Relaxed structures: HfZrTi2O8

Biaxial strain was applied to HfZrTi2O8 in the (001) plane. Positive strain is tensile. Indices refer to the conventional cell of the ordered crystal (Pm). The atoms and the rest of the lattice relaxed, so that the only stress is the imposed one.

HfZrTi2O8 (Pm), relaxed in PBE (VASP):
{"group": "Pm", "cell": {"a": 6.266, "b": 3.925, "c": 9.34, "beta": 90.01}, "sites": [["Hf", "1a", 0.5013, 0, 0.1376], ["O", "1a", 0.2421, 0, 0.2551], ["O", "1a", 0.4992, 0, 0.9135], ["O", "1a", 0.7629, 0, 0.2528], ["O", "1a", 0.9991, 0, 0.5754], ["O", "1b", 0.0008, 0.5, 0.4103], ["O", "1b", 0.259, 0.5, 0.7575], ["O", "1b", 0.5006, 0.5, 0.0791], ["O", "1b", 0.7362, 0.5, 0.7555], ["Ti", "1a", 0.0014, 0, 0.361], ["Ti", "1b", 0.4987, 0.5, 0.8643], ["Zr", "1b", 0.9986, 0.5, 0.6378]]}

HfZrTi2O8 (Pm), -0.8% biaxial strain in the (001) plane, relaxed in PBE (VASP):
{"group": "Pm", "cell": {"a": 6.215, "b": 3.893, "c": 9.462, "beta": 90.0}, "sites": [["Hf", "1a", 0.5014, 0, 0.1374], ["O", "1a", 0.2426, 0, 0.2553], ["O", "1a", 0.4992, 0, 0.9146], ["O", "1a", 0.7626, 0, 0.253], ["O", "1a", 0.9993, 0, 0.5739], ["O", "1b", 0.0008, 0.5, 0.4113], ["O", "1b", 0.2583, 0.5, 0.7579], ["O", "1b", 0.5008, 0.5, 0.0776], ["O", "1b", 0.7364, 0.5, 0.7556], ["Ti", "1a", 0.0014, 0, 0.3612], ["Ti", "1b", 0.4986, 0.5, 0.8646], ["Zr", "1b", 0.9986, 0.5, 0.6377]]}

HfZrTi2O8 (Pm), +0.8% biaxial strain in the (001) plane, relaxed in PBE (VASP):
{"group": "Pm", "cell": {"a": 6.315, "b": 3.956, "c": 9.225, "beta": 90.0}, "sites": [["Hf", "1a", 0.5009, 0, 0.1379], ["O", "1a", 0.2407, 0, 0.2544], ["O", "1a", 0.4995, 0, 0.9125], ["O", "1a", 0.7622, 0, 0.2531], ["O", "1a", 0.9995, 0, 0.5768], ["O", "1b", 0.0006, 0.5, 0.4093], ["O", "1b", 0.2602, 0.5, 0.757], ["O", "1b", 0.5006, 0.5, 0.0807], ["O", "1b", 0.7366, 0.5, 0.7555], ["Ti", "1a", 0.0009, 0, 0.3607], ["Ti", "1b", 0.4991, 0.5, 0.8641], ["Zr", "1b", 0.9991, 0.5, 0.638]]}

HfZrTi2O8 (Pm), +1.6% biaxial strain in the (001) plane, relaxed in PBE (VASP):
{"group": "Pm", "cell": {"a": 6.365, "b": 3.987, "c": 9.107, "beta": 90.0}, "sites": [["Hf", "1a", 0.5008, 0, 0.1382], ["O", "1a", 0.2404, 0, 0.2543], ["O", "1a", 0.4994, 0, 0.9114], ["O", "1a", 0.7626, 0, 0.2529], ["O", "1a", 0.9994, 0, 0.5783], ["O", "1b", 0.0006, 0.5, 0.4082], ["O", "1b", 0.2607, 0.5, 0.7566], ["O", "1b", 0.5006, 0.5, 0.0822], ["O", "1b", 0.7364, 0.5, 0.7553], ["Ti", "1a", 0.0008, 0, 0.3604], ["Ti", "1b", 0.4992, 0.5, 0.8637], ["Zr", "1b", 0.9992, 0.5, 0.6383]]}

HfZrTi2O8 (Pm), +1.6% biaxial strain in the (001) plane, other dimensions held, relaxed in PBE (VASP):
{"group": "Pm", "cell": {"a": 6.365, "b": 3.987, "c": 9.339, "beta": 90.01}, "sites": [["Hf", "1a", 0.5003, 0, 0.1378], ["O", "1a", 0.2393, 0, 0.2536], ["O", "1a", 0.4997, 0, 0.9146], ["O", "1a", 0.7618, 0, 0.2532], ["O", "1a", 0.9996, 0, 0.5759], ["O", "1b", 0.0003, 0.5, 0.4112], ["O", "1b", 0.2618, 0.5, 0.7562], ["O", "1b", 0.5003, 0.5, 0.0799], ["O", "1b", 0.7373, 0.5, 0.756], ["Ti", "1a", 0.0003, 0, 0.3601], ["Ti", "1b", 0.4997, 0.5, 0.8636], ["Zr", "1b", 0.9997, 0.5, 0.6379]]}
